Magnetic moments of BaMnFeO4 (Cmc21)

The starting structure is that of BaFe2O4 (Cmc21), with the Fe on one of its sites replaced by Mn.

Method
VASP relaxed the atoms and the lattice in PBE+U, with PBE PAW potentials (O, Mn_pv, Fe_pv, Ba_sv_GW), a 520 eV cutoff, Gaussian smearing of 0.05 eV, U = 3.9 eV on Mn d, U = 5.3 eV on Fe d and 3×3×4 k-points along the computed cell's own vectors. r2SCAN was run once at that geometry, with no U, from the same starting spins. The spins are collinear and spin–orbit coupling is left out, so no moment has an orbital part. An atom's moment is the part within a sphere round it, so the atoms' moments needn't add up to the cell's. In a test, such moments on V to Ni lay typically 0.2 to 0.4 μB from measured ordered moments. In a test, a search of spin orders like the one below ended with antiparallel spins for three in four known antiferromagnets, and with parallel ones for seven in eight ferromagnets.

Computing times, on virtual CPUs of a shared Intel Xeon server
Method | k-points | Work | Runs | Total CPU time
PBE+U (VASP) | 3×3×4 | 1 cell of 28 atoms, relaxed | 18 | 16 h
r2SCAN (VASP) | 3×3×4 | 1 cell of 28 atoms, fixed geometry | 1 | 2.3 h
A total includes any relaxation, mostly from another method's geometry, and further runs for band edges, spin states, other properties or references, whose cells and meshes can differ.

The PBE+U formation energy is against the pure elements, each relaxed by the same method but with no U on Mn or Fe. It includes the fitted corrections of Wang et al. (2021) that the Materials Project uses: −0.687 eV for each O, −1.668 eV for each Mn and −2.256 eV for each Fe. In a test on known compounds, such values lay typically 0.05 eV per atom from measured enthalpies, and over 0.18 in one case of ten. It doesn't show whether the crystal is stable against other compounds.

Structure
The crystal is orthorhombic (Cmc21). Its 28-atom cell in POSCAR format:
BaMnFeO4
1.0
4.3054 -9.4959 0
4.3054 9.4959 0
0 0 5.5395
O Mn Fe Ba
16 4 4 4
Direct
0.2607 0.7393 0.8264
0.7393 0.2607 0.3264
0.4404 0.5596 0.7456
0.5596 0.4404 0.2456
0.4949 0.0905 0.916
0.5051 0.9095 0.416
0.9095 0.5051 0.916
0.0905 0.4949 0.416
0.3289 0.0662 0.3723
0.6711 0.9338 0.8723
0.9338 0.6711 0.3723
0.0662 0.3289 0.8723
0.1928 0.2608 0.4057
0.8072 0.7392 0.9057
0.7392 0.8072 0.4057
0.2608 0.1928 0.9057
0.5085 0.0777 0.2517
0.4915 0.9223 0.7517
0.9223 0.4915 0.2517
0.0777 0.5085 0.7517
0.3279 0.2312 0.2327
0.6721 0.7688 0.7327
0.7688 0.6721 0.2327
0.2312 0.3279 0.7327
0.6169 0.3831 0.7349
0.3831 0.6169 0.2349
0.1229 0.8771 0.7514
0.8771 0.1229 0.2514

Spin moments in μB, in the same order of atoms:
PBE+U: 0.09 −0.09 0.25 −0.25 0.00 0.00 0.00 0.00 −0.13 0.13 −0.13 0.13 0.00 0.00 0.00 0.00 3.74 −3.74 3.74 −3.74 −4.16 4.16 −4.16 4.16 0.00 0.00 0.00 0.00
r2SCAN: 0.06 −0.05 0.33 −0.33 0.01 −0.01 0.01 −0.01 −0.13 0.13 −0.13 0.13 0.00 0.00 0.00 0.00 3.52 −3.52 3.52 −3.52 −3.89 3.89 −3.89 3.89 0.00 0.00 0.00 0.00

Results
Net spin moment of the 28-atom cell: PBE+U gives 0.00 μB, r2SCAN gives 0.00 μB
Formation energy: PBE+U gives −2.185 eV/atom
Volume: PBE+U gives 16.18 Å³ per atom

In PBE+U the state given has antiparallel spins that cancel, and a gap at the computed k-points. Its spins started with sizes of 5 μB on Mn and 5 μB on Fe. The crystal was first relaxed from a start with parallel spins, and two other patterns of signs were then tried at that geometry. The lower lay 73 meV per atom of Fe or Mn below the first state, so it was relaxed in its turn and is the one given. The first had parallel spins, with a net moment of 36.00 μB for this cell. An order that wasn't tried may lie lower. The relaxation kept the symmetry of the atoms and their starting spins. Any distortions of under 0.02 Å were then averaged out.